Relaxed structures: Zr4RhCu3

One point defect at a time was put into Zr4RhCu3: Cu vacancy (next to 6 Cu and 8 Zr); Cu-on-Zr antisite (8-fold site); Zr vacancy (14-fold site). The perfect cell has 32 atoms. Its lattice was held, and the atoms relaxed.

A neutral Cu vacancy (next to 6 Cu and 8 Zr) in Zr4RhCu3 (R-3m), 32-atom cell, relaxed in r2SCAN:
{"group": "R-3m", "cell": {"a": 9.22, "c": 22.65}, "sites": [["Cu", "6c", 0, 0, 0.2444], ["Cu", "9d", 0, 0.5, 0.5], ["Cu", "18h", 0.0093, 0.5047, 0.7523], ["Rh", "3a", 0, 0, 0], ["Rh", "9e", 0, 0.5, 0], ["Zr", "6c", 0, 0, 0.1255], ["Zr", "6c", 0, 0, 0.378], ["Zr", "18h", 0.0062, 0.5031, 0.3749], ["Zr", "18h", 0.0085, 0.5042, 0.1256]]}

A neutral Cu vacancy (next to 6 Cu and 8 Zr) in Zr4RhCu3 (R-3m), 32-atom cell, relaxed in PBEsol:
{"group": "R-3m", "cell": {"a": 9.143, "c": 22.443}, "sites": [["Cu", "6c", 0, 0, 0.2452], ["Cu", "9d", 0, 0.5, 0.5], ["Cu", "18h", 0.0101, 0.5051, 0.7515], ["Rh", "3a", 0, 0, 0], ["Rh", "9e", 0, 0.5, 0], ["Zr", "6c", 0, 0, 0.1258], ["Zr", "6c", 0, 0, 0.3784], ["Zr", "18h", 0.0066, 0.5033, 0.3748], ["Zr", "18h", 0.0093, 0.5047, 0.1257]]}

A neutral Cu-on-Zr antisite (8-fold site) in Zr4RhCu3 (R-3m), 32-atom cell, relaxed in r2SCAN:
{"group": "R3m", "cell": {"a": 9.22, "c": 22.65}, "sites": [["Cu", "3a", 0, 0, 0.2429], ["Cu", "3a", 0, 0, 0.4871], ["Cu", "3a", 0, 0, 0.746], ["Cu", "3a", 0, 0, 0.8672], ["Cu", "9b", 0.1686, 0.3373, 0.8358], ["Cu", "9b", 0.1766, 0.3532, 0.0909], ["Cu", "9b", 0.1809, 0.3618, 0.5786], ["Rh", "3a", 0, 0, 0.9955], ["Rh", "9b", 0.1682, 0.3365, 0.3374], ["Zr", "3a", 0, 0, 0.1259], ["Zr", "3a", 0, 0, 0.3713], ["Zr", "3a", 0, 0, 0.6241], ["Zr", "9b", 0.0071, 0.5036, 0.6237], ["Zr", "9b", 0.1709, 0.3419, 0.2113], ["Zr", "9b", 0.1715, 0.343, 0.7081], ["Zr", "9b", 0.1747, 0.3495, 0.4609]]}

A neutral Cu-on-Zr antisite (8-fold site) in Zr4RhCu3 (R-3m), 32-atom cell, relaxed in PBEsol:
{"group": "R3m", "cell": {"a": 9.143, "c": 22.443}, "sites": [["Cu", "3a", 0, 0, 0.133], ["Cu", "3a", 0, 0, 0.2535], ["Cu", "3a", 0, 0, 0.5124], ["Cu", "3a", 0, 0, 0.7565], ["Cu", "9b", 0.0017, 0.5008, 0.4975], ["Cu", "9b", 0.0189, 0.5095, 0.2431], ["Cu", "9b", 0.0279, 0.514, 0.7544], ["Rh", "3a", 0, 0, 0.0051], ["Rh", "9b", 0.0027, 0.5014, 0.9959], ["Zr", "3a", 0, 0, 0.3763], ["Zr", "3a", 0, 0, 0.6288], ["Zr", "3a", 0, 0, 0.8743], ["Zr", "9b", 0.0077, 0.5039, 0.1219], ["Zr", "9b", 0.0097, 0.5049, 0.6253], ["Zr", "9b", 0.0146, 0.5073, 0.8726], ["Zr", "9b", 0.1695, 0.3391, 0.7093]]}

A neutral Zr vacancy (14-fold site) in Zr4RhCu3 (R-3m), 32-atom cell, relaxed in r2SCAN:
31
Lattice="4.6102 -7.9851 0 4.6102 7.9851 0 -4.6102 -2.6617 7.55" pbc="T T T"
Zr 6.907 -1.33 0.922
Zr 2.312 -1.305 0.982
Zr 4.587 2.636 0.982
Cu 1.908 1.555 1.827
Cu 4.627 5.309 1.81
Cu 2.273 -6.742 2.121
Cu 4.667 -2.597 2.121
Zr 2.357 -4.027 2.722
Zr 4.481 0.07 2.681
Zr -0.004 -0.018 2.811
Zr 2.314 3.998 2.811
Cu 4.633 -5.341 3.381
Cu 6.7 -1.211 3.745
Cu 0.053 -5.307 4.104
Cu 2.313 -1.392 4.104
Zr 2.289 1.335 4.624
Zr 2.363 -6.631 4.743
Zr 4.616 -2.73 4.743
Zr -0.039 -2.644 4.685
Cu 4.648 -0.026 5.248
Cu 2.089 -3.872 5.609
Cu -2.081 -4.058 5.702
Cu 0.165 -0.168 5.702
Zr -0.006 2.661 6.471
Zr -2.403 -1.279 6.676
Zr 0 -5.632 6.856
Zr 2.568 -1.183 6.856
Rh 0.038 -2.688 7.411
Rh -2.132 1.395 7.518
Rh 2.055 1.471 7.472
Rh 0.027 5.134 7.518

A neutral Zr vacancy (14-fold site) in Zr4RhCu3 (R-3m), 32-atom cell, relaxed in PBEsol (doubtful: this method may have relaxed the cell to another structure than the given one):
31
Lattice="4.5716 -7.9183 0 4.5716 7.9183 0 -4.5716 -2.6394 7.4811" pbc="T T T"
Zr 6.928 -1.365 0.893
Zr 2.267 -1.27 0.967
Zr 4.515 2.624 0.967
Cu 1.811 1.589 1.748
Cu 4.671 -2.414 1.996
Cu 6.709 1.114 1.996
Cu 0.192 -2.755 2.108
Zr 2.537 -4.109 2.582
Zr -0.024 0.004 2.787
Zr 4.414 0.087 2.758
Zr 2.266 3.971 2.787
Cu 6.646 -1.202 3.636
Cu 0.161 -5.048 3.819
Cu 2.162 -1.581 3.819
Cu 0.137 2.556 3.847
Zr 2.359 1.273 4.579
Zr 2.308 -6.594 4.702
Zr 4.574 -2.668 4.702
Zr -0.102 -2.585 4.768
Cu 2.096 -3.854 5.408
Cu 4.68 -0.067 5.401
Cu 0.146 0.02 5.573
Cu 2.338 3.816 5.573
Zr -0.044 2.66 6.542
Zr -2.314 -1.308 6.588
Zr -0.012 -5.482 6.684
Zr 2.452 -1.215 6.684
Rh 2.055 1.448 7.4
Rh 0.095 -2.699 7.469
Rh -2.251 1.317 7.473
Rh 0.015 5.243 7.473
